Relaxed structures: Sc2In3N5

Films of Sc2In3N5 with (11-20) faces were cut to different thicknesses. Each has the bulk's composition, and bare surfaces. Indices refer to the conventional cell of the ordered crystal (R3m). On the cubic axes of the simpler crystal in which Sc and In aren't told apart, (11-20) is of the type {110}. The in-plane lattice was held at the bulk's, and all atoms relaxed.

The (11-20) surface of Sc2In3N5 (R3m), 3.5 Å film, relaxed in HSE06:
20
Lattice="14.2938 0.0016 0 -0.858 6.0023 0 0 0 14.7472" pbc="T T F"
N 4.239 5.346 6.285
N 13.355 0.936 6.533
Sc 7.814 4.677 6.512
Sc 2.29 5.12 6.487
N 9.775 4.805 6.563
N 7.141 2.859 6.918
N 1.802 3.24 6.853
In 11.391 0.638 6.999
In -0.163 2.762 6.981
In 5.746 1.138 7.068
In 10.962 3.639 7.748
In 5.317 4.139 7.679
In -0.592 5.763 7.766
N 6.711 5.86 7.829
N 2.231 0.239 7.894
Sc 8.243 1.676 8.236
N 10.204 1.804 8.184
N 12.926 3.937 8.214
Sc 2.719 2.118 8.26
N 4.668 2.345 8.462

The (11-20) surface of Sc2In3N5 (R3m), 3.5 Å film, relaxed in PBEsol:
20
Lattice="14.2565 0 0 -0.8565 5.9915 0 0 0 14.7472" pbc="T T F"
N 4.227 5.339 6.256
N 13.343 0.892 6.506
Sc 7.762 4.707 6.499
Sc 2.275 5.123 6.454
N 9.729 4.782 6.568
N 1.832 3.234 6.845
N 7.107 2.882 6.904
In 11.37 0.624 7.012
In -0.136 2.728 6.975
In 5.713 1.143 7.071
In 10.941 3.62 7.735
In 5.285 4.139 7.676
In -0.565 5.724 7.773
N 6.679 5.878 7.843
N 2.261 0.238 7.902
Sc 8.19 1.711 8.248
N 10.157 1.786 8.179
N 12.914 3.888 8.241
Sc 2.703 2.128 8.293
N 4.655 2.343 8.491

The (11-20) surface of Sc2In3N5 (R3m), 3.5 Å film, relaxed in r2SCAN:
20
Lattice="14.3257 0.0029 0 -0.8594 6.0121 0 0 0 14.7472" pbc="T T F"
N 4.244 5.354 6.275
N 13.399 0.911 6.52
Sc 7.818 4.704 6.495
Sc 2.286 5.14 6.463
N 9.788 4.807 6.563
N 1.822 3.248 6.842
N 7.151 2.878 6.915
In 11.422 0.636 7.001
In -0.15 2.752 6.96
In 5.754 1.146 7.062
In 10.992 3.642 7.746
In 5.324 4.153 7.685
In -0.58 5.758 7.787
N 6.721 5.885 7.833
N 2.252 0.242 7.905
N 10.218 1.801 8.184
N 12.97 3.917 8.227
Sc 8.248 1.698 8.253
Sc 2.716 2.134 8.284
N 4.674 2.348 8.473

The (11-20) surface of Sc2In3N5 (R3m), 5.2 Å film, relaxed in HSE06:
30
Lattice="14.2938 0.0016 0 -0.858 6.0023 0 0 0 16.4943" pbc="T T F"
N 13.489 0.892 6.415
N 9.867 4.524 6.523
Sc 2.072 5.434 6.549
N 4.036 5.722 6.506
In 11.497 0.414 6.641
N 7.587 2.222 6.609
N 1.672 3.479 6.61
Sc 7.918 4.199 6.561
In 5.63 1.628 6.678
In -0.283 2.866 6.668
N 2.147 0.395 8.247
Sc 8.434 1.238 8.247
N 10.512 1.489 8.247
Sc 2.522 2.493 8.247
N 4.578 2.714 8.247
In 10.804 3.588 8.247
N 12.936 3.927 8.247
In 4.974 4.799 8.247
N 7.115 5.166 8.247
In -0.818 5.994 8.247
In 5.63 1.628 9.816
In -0.283 2.866 9.826
In 11.497 0.414 9.853
N 7.587 2.222 9.885
N 1.672 3.479 9.884
Sc 7.918 4.199 9.933
Sc 2.072 5.434 9.946
N 9.867 4.524 9.972
N 4.036 5.722 9.988
N 13.489 0.892 10.079

The (11-20) surface of Sc2In3N5 (R3m), 5.2 Å film, relaxed in PBEsol:
30
Lattice="14.2565 0 0 -0.8565 5.9915 0 0 0 16.4943" pbc="T T F"
N 13.479 0.873 6.382
N 9.825 4.504 6.513
Sc 2.048 5.443 6.54
N 4.019 5.696 6.497
In 11.476 0.403 6.64
N 7.585 2.217 6.611
N 1.678 3.484 6.611
Sc 7.872 4.203 6.554
In 5.625 1.614 6.685
In -0.279 2.862 6.676
In 0.043 0.002 8.247
N 2.155 0.405 8.247
Sc 8.416 1.234 8.247
N 10.491 1.479 8.247
Sc 2.511 2.498 8.247
N 4.561 2.704 8.247
In 10.75 3.582 8.247
N 12.886 3.925 8.247
In 4.951 4.789 8.247
N 7.1 5.158 8.247
In 5.625 1.614 9.809
In -0.279 2.862 9.819
In 11.476 0.403 9.854
N 7.585 2.217 9.884
N 1.678 3.484 9.883
Sc 7.872 4.203 9.94
N 9.825 4.504 9.981
Sc 2.048 5.443 9.954
N 4.019 5.696 9.997
N 13.479 0.873 10.112

The (11-20) surface of Sc2In3N5 (R3m), 5.2 Å film, relaxed in r2SCAN:
30
Lattice="14.3257 0.0029 0 -0.8594 6.0121 0 0 0 16.4943" pbc="T T F"
N 13.531 0.885 6.399
Sc 7.925 4.214 6.546
N 9.885 4.523 6.516
Sc 2.067 5.455 6.532
N 4.043 5.724 6.5
In 11.525 0.411 6.631
N 7.61 2.227 6.606
N 1.68 3.491 6.606
In 5.644 1.63 6.672
In -0.284 2.874 6.66
N 2.158 0.4 8.247
Sc 8.455 1.239 8.247
N 10.539 1.487 8.247
Sc 2.527 2.501 8.247
N 4.587 2.717 8.247
In 10.822 3.592 8.247
N 12.961 3.936 8.247
In 4.985 4.807 8.247
N 7.135 5.175 8.247
In -0.815 6.007 8.247
In 5.644 1.63 9.822
In -0.284 2.874 9.834
In 11.525 0.411 9.863
N 7.61 2.227 9.888
N 1.68 3.491 9.888
Sc 7.925 4.214 9.949
N 9.885 4.523 9.978
Sc 2.067 5.455 9.963
N 4.043 5.724 9.994
N 13.531 0.885 10.095

The (11-20) surface of Sc2In3N5 (R3m), 7.0 Å film, relaxed in HSE06:
40
Lattice="14.2938 0.0016 0 -0.858 6.0023 0 0 0 18.2415" pbc="T T F"
N 13.468 0.888 6.417
Sc 7.938 4.192 6.533
N 9.889 4.524 6.517
Sc 2.081 5.408 6.53
N 4.044 5.73 6.497
In 11.475 0.431 6.716
N 7.563 2.23 6.669
In -0.261 2.842 6.725
N 1.695 3.456 6.665
In 5.601 1.643 6.764
N 2.155 0.364 8.196
N 10.46 1.493 8.248
In 10.857 3.58 8.158
N 12.982 3.909 8.246
In 5.024 4.804 8.161
N 7.16 5.151 8.195
In -0.823 5.991 8.191
Sc 8.39 1.229 8.267
Sc 2.516 2.451 8.267
N 4.568 2.725 8.276
N 13.411 0.908 9.996
N 7.589 2.15 10.046
N 1.726 3.365 10.046
Sc 7.961 4.23 9.974
N 10.031 4.494 9.994
Sc 2.087 5.452 9.974
N 4.139 5.726 9.966
In 11.286 0.579 10.083
In 5.453 1.803 10.081
In -0.394 2.99 10.05
In 11.046 3.432 11.525
In 5.172 4.644 11.478
In -0.691 5.843 11.517
N 2.124 0.455 11.576
N 7.134 5.231 11.573
Sc 8.367 1.19 11.708
N 10.318 1.523 11.725
Sc 2.51 2.407 11.712
N 4.473 2.729 11.744
N 13.039 3.89 11.825

The (11-20) surface of Sc2In3N5 (R3m), 7.0 Å film, relaxed in PBEsol:
40
Lattice="14.2565 0 0 -0.8565 5.9915 0 0 0 18.2415" pbc="T T F"
N 13.455 0.864 6.384
Sc 7.893 4.197 6.521
N 9.849 4.501 6.509
Sc 2.056 5.417 6.517
N 4.025 5.708 6.489
In 11.453 0.419 6.72
N 7.556 2.23 6.678
In -0.251 2.83 6.733
N 1.707 3.46 6.675
In 5.591 1.634 6.776
N 2.161 0.373 8.192
N 10.428 1.481 8.248
In 10.815 3.569 8.157
N 12.942 3.9 8.248
In 5.01 4.797 8.158
N 7.15 5.146 8.194
In -0.817 5.983 8.193
Sc 8.364 1.227 8.279
Sc 2.506 2.454 8.281
N 4.55 2.721 8.284
N 13.37 0.904 9.993
N 7.578 2.15 10.047
In -0.389 2.988 10.049
N 1.732 3.369 10.049
Sc 7.936 4.223 9.962
N 10 4.477 9.994
Sc 2.078 5.449 9.961
N 4.122 5.716 9.957
In 11.243 0.573 10.085
In 5.438 1.801 10.083
In 11.025 3.415 11.522
In 5.162 4.629 11.465
In -0.679 5.825 11.509
N 2.135 0.465 11.566
N 7.128 5.226 11.564
Sc 8.321 1.202 11.72
N 10.278 1.506 11.732
Sc 2.484 2.421 11.725
N 4.453 2.712 11.752
N 13.027 3.86 11.858

The (11-20) surface of Sc2In3N5 (R3m), 7.0 Å film, relaxed in r2SCAN:
40
Lattice="14.3257 0.0029 0 -0.8594 6.0121 0 0 0 18.2415" pbc="T T F"
N 13.508 0.88 6.398
Sc 7.944 4.208 6.512
N 9.906 4.523 6.507
Sc 2.075 5.429 6.508
N 4.049 5.733 6.489
In 11.503 0.429 6.707
N 7.584 2.237 6.665
In -0.26 2.847 6.713
N 1.706 3.468 6.66
In 5.612 1.647 6.757
N 2.165 0.368 8.191
N 10.483 1.491 8.249
In 10.879 3.584 8.153
N 13.011 3.915 8.245
In 5.038 4.813 8.156
N 7.182 5.161 8.192
In -0.821 6.002 8.191
Sc 8.408 1.231 8.269
Sc 2.521 2.458 8.269
N 4.576 2.73 8.28
N 13.44 0.909 9.997
N 7.611 2.155 10.05
Sc 7.978 4.238 9.973
N 10.053 4.497 9.993
Sc 2.091 5.464 9.972
N 4.147 5.736 9.961
In 11.309 0.578 10.088
In 5.468 1.807 10.085
In -0.391 2.996 10.051
N 1.735 3.374 10.05
In 11.073 3.435 11.535
In 5.182 4.653 11.484
In -0.689 5.853 11.529
N 2.136 0.462 11.581
N 7.155 5.243 11.577
Sc 8.374 1.202 11.729
N 10.336 1.517 11.734
Sc 2.505 2.423 11.733
N 4.479 2.727 11.753
N 13.079 3.886 11.844
